Relaxed structures: CeAgAs2

Films of CeAgAs2 with (100) faces were cut to different thicknesses. Each has the bulk's composition, and bare surfaces. The in-plane lattice was held at the bulk's, and all atoms relaxed.

CeAgAs2 (P4/nmm), spin-polarized, relaxed in PBEsol:
{"group": "P4/nmm", "origin": 2, "cell": {"a": 4.034, "c": 9.972}, "sites": [["Ag", "2a", 0.25, 0.75, 0], ["As", "2b", 0.25, 0.75, 0.5], ["As", "2c", 0.25, 0.25, 0.1857], ["Ce", "2c", 0.25, 0.25, 0.7246]]}

The (100) surface of CeAgAs2 (P4/nmm), 4.0 Å film, spin-polarized, relaxed in PBEsol:
8
Lattice="4.0335 0 0 0 9.9722 0 0 0 15.0168" pbc="T T F"
As 2.017 9.19 5.824
Ag 0 0.692 6.546
Ce 0 7.418 6.755
As 0 4.523 6.902
As 2.017 5.45 8.115
Ce 2.017 2.554 8.262
Ag 2.017 9.28 8.47
As 0 0.782 9.192

The (100) surface of CeAgAs2 (P4/nmm), 6.1 Å film, spin-polarized, relaxed in PBEsol:
12
Lattice="4.0335 0 0 0 9.9722 0 0 0 17.0335" pbc="T T F"
As 2.017 8.3 6.478
Ag 0 9.907 6.544
Ce 2.017 2.703 6.589
As 0 4.85 6.64
Ag 2.017 0.024 8.517
As 0 1.971 8.517
As 2.017 4.924 8.517
Ce 0 7.275 8.517
Ce 2.017 2.703 10.444
As 0 4.85 10.394
Ag 0 9.907 10.49
As 2.017 8.3 10.555
